Computed properties of Bi4P4Se8TeS3 (Pm)

Bi4P4Se8TeS3 was modelled from BiSbSe2Te (R-3m; itself made from Sb2Se2Te by substitution) by replacing Sb by As, then replacing 75% of the Te by S in an ordered pattern, then replacing As by P.

The geometry is from rev-vdW-DF2 (VASP, 450 eV cutoff) under symmetry constraints. Single-point runs followed with the hybrid HSE06+D3(BJ) (VASP).

Computing times, on virtual CPUs of a shared Intel Xeon server
Method | k-points | One run
rev-vdW-DF2 (VASP) | 5×3×1 | 4.6 min on 2 CPUs
r2SCAN+D3(BJ) (VASP) | 5×3×1 | 5 min on 2 CPUs
HSE06+D3(BJ) (VASP) | 3×2×1 | 6.8 min on 8 CPUs
One run is the wall time to compute the 20-atom cell from scratch, at fixed geometry with those k-points, plus any analysis of its bands, orbitals and charges, which differs between methods.

A machine-learned potential finds that this structure, once disturbed, distorts and gains at least 5 meV per atom. Spin-orbit coupling is left out of the properties listed below, though the crystal holds Bi and Te. The formation energy's elemental references include orthorhombic P and the S8 molecule.

The crystal is monoclinic (Pm). Its primitive cell in POSCAR format:
Bi4P4Se8TeS3
1.0
-1.9498 -3.3771 0
-6.1605 3.5568 0.073
2.224 -1.284 -18.4915
Se P S Te Bi
8 4 3 1 4
Direct
0.5 0.14 0.9391
0 0.6236 0.9297
0.5 0.8565 0.075
0 0.3854 0.0809
0 0.1984 0.4198
0.5 0.6429 0.4338
0 0.8478 0.5555
0.5 0.2951 0.5697
0.5 0.0381 0.3373
0 0.4826 0.37
0.5 0.0134 0.6178
0 0.4464 0.6573
0 0.8191 0.2669
0.5 0.255 0.269
0 0.2326 0.727
0.5 0.7098 0.7275
0 0.9254 0.8522
0.5 0.4213 0.8352
0 0.0723 0.1647
0.5 0.5946 0.1714

At 0 K, the machine-learned potential PET-MAD-S 1.6+D3(BJ) finds it unstable, with imaginary vibration at the zone centre (down to 138i cm⁻¹).

Property | Method and value
Band gap (eV) | HSE06+D3(BJ) gives 0.29
Formation energy (eV/atom) | rev-vdW-DF2 gives −0.145
Volume per atom (Å³) | rev-vdW-DF2 gives 25.61